Relaxed structures: MoNi2Si3

In MoNi2Si3, one Si atom in 12 (site 2 of 3) was replaced by Ga, As or Sb. All runs used one cell of 24 atoms, in which the atoms and the lattice relaxed.

Ga substituting for Si (site 2 of 3) in MoNi2Si3 (R3m), 1 in 12, relaxed in r2SCAN (VASP):
{"group": "R3m", "cell": {"a": 7.535, "c": 20.107}, "sites": [["Ga", "3a", 0, 0, 0.3787], ["Mo", "3a", 0, 0, 0.8779], ["Mo", "9b", 0.0063, 0.5032, 0.8784], ["Ni", "3a", 0, 0, 0.0067], ["Ni", "3a", 0, 0, 0.4986], ["Ni", "9b", 0.0003, 0.5001, 0.4907], ["Ni", "9b", 0.171, 0.342, 0.3384], ["Si", "3a", 0, 0, 0.1235], ["Si", "3a", 0, 0, 0.6206], ["Si", "9b", 0.0007, 0.5003, 0.1242], ["Si", "9b", 0.0009, 0.5004, 0.3782], ["Si", "9b", 0.0016, 0.5008, 0.6215]]}

Ga substituting for Si (site 2 of 3) in MoNi2Si3 (R3m), 1 in 12, relaxed in PBEsol (VASP):
{"group": "R3m", "cell": {"a": 7.525, "c": 20.027}, "sites": [["Ga", "3a", 0, 0, 0.3783], ["Mo", "3a", 0, 0, 0.8781], ["Mo", "9b", 0.0056, 0.5028, 0.8784], ["Ni", "3a", 0, 0, 0.0064], ["Ni", "3a", 0, 0, 0.4984], ["Ni", "9b", 0.0003, 0.5001, 0.4911], ["Ni", "9b", 0.1709, 0.3419, 0.3382], ["Si", "3a", 0, 0, 0.1241], ["Si", "3a", 0, 0, 0.6202], ["Si", "9b", 0.0008, 0.5004, 0.3779], ["Si", "9b", 0.0009, 0.5004, 0.1248], ["Si", "9b", 0.0013, 0.5006, 0.621]]}

As substituting for Si (site 2 of 3) in MoNi2Si3 (R3m), 1 in 12, relaxed in r2SCAN (VASP):
{"group": "R3m", "cell": {"a": 7.493, "c": 20.412}, "sites": [["As", "3a", 0, 0, 0.1285], ["Mo", "3a", 0, 0, 0.62], ["Mo", "9b", 0.0204, 0.5102, 0.6214], ["Ni", "3a", 0, 0, 0.0198], ["Ni", "3a", 0, 0, 0.491], ["Ni", "9b", 0.0035, 0.5018, 0.0063], ["Ni", "9b", 0.0077, 0.5039, 0.4939], ["Si", "3a", 0, 0, 0.3742], ["Si", "3a", 0, 0, 0.876], ["Si", "9b", 0.0005, 0.5003, 0.1187], ["Si", "9b", 0.0071, 0.5036, 0.3752], ["Si", "9b", 0.1702, 0.3405, 0.2146]]}

As substituting for Si (site 2 of 3) in MoNi2Si3 (R3m), 1 in 12, relaxed in PBEsol (VASP):
{"group": "R3m", "cell": {"a": 7.502, "c": 20.24}, "sites": [["As", "3a", 0, 0, 0.8771], ["Mo", "3a", 0, 0, 0.3789], ["Mo", "9b", 0.1672, 0.3345, 0.7124], ["Ni", "3a", 0, 0, 0.5076], ["Ni", "3a", 0, 0, 0.9909], ["Ni", "9b", 0.1675, 0.3351, 0.3248], ["Ni", "9b", 0.1697, 0.3394, 0.8393], ["Si", "3a", 0, 0, 0.1201], ["Si", "3a", 0, 0, 0.6247], ["Si", "9b", 0.0067, 0.5034, 0.1188], ["Si", "9b", 0.1667, 0.3334, 0.2125], ["Si", "9b", 0.1688, 0.3376, 0.9591]]}

Sb substituting for Si (site 2 of 3) in MoNi2Si3 (R3m), 1 in 12, relaxed in r2SCAN (VASP):
{"group": "R3m", "cell": {"a": 7.573, "c": 20.423}, "sites": [["Mo", "3a", 0, 0, 0.1216], ["Mo", "9b", 0.1713, 0.3426, 0.4543], ["Ni", "3a", 0, 0, 0.501], ["Ni", "3a", 0, 0, 0.9916], ["Ni", "9b", 0.0026, 0.5013, 0.5105], ["Ni", "9b", 0.0163, 0.5082, 0.9951], ["Sb", "3a", 0, 0, 0.6218], ["Si", "3a", 0, 0, 0.3816], ["Si", "3a", 0, 0, 0.8765], ["Si", "9b", 0.0003, 0.5001, 0.6212], ["Si", "9b", 0.0074, 0.5037, 0.8724], ["Si", "9b", 0.1725, 0.345, 0.7151]]}

Sb substituting for Si (site 2 of 3) in MoNi2Si3 (R3m), 1 in 12, relaxed in PBEsol (VASP):
{"group": "R3m", "cell": {"a": 7.566, "c": 20.316}, "sites": [["Mo", "3a", 0, 0, 0.8784], ["Mo", "9b", 0.0091, 0.5046, 0.8791], ["Ni", "3a", 0, 0, 0.0079], ["Ni", "3a", 0, 0, 0.4991], ["Ni", "9b", 0.1679, 0.3359, 0.8232], ["Ni", "9b", 0.1747, 0.3494, 0.3379], ["Sb", "3a", 0, 0, 0.3778], ["Si", "3a", 0, 0, 0.1241], ["Si", "3a", 0, 0, 0.6181], ["Si", "9b", 0.0114, 0.5057, 0.6179], ["Si", "9b", 0.1667, 0.3334, 0.7118], ["Si", "9b", 0.17, 0.3401, 0.4617]]}
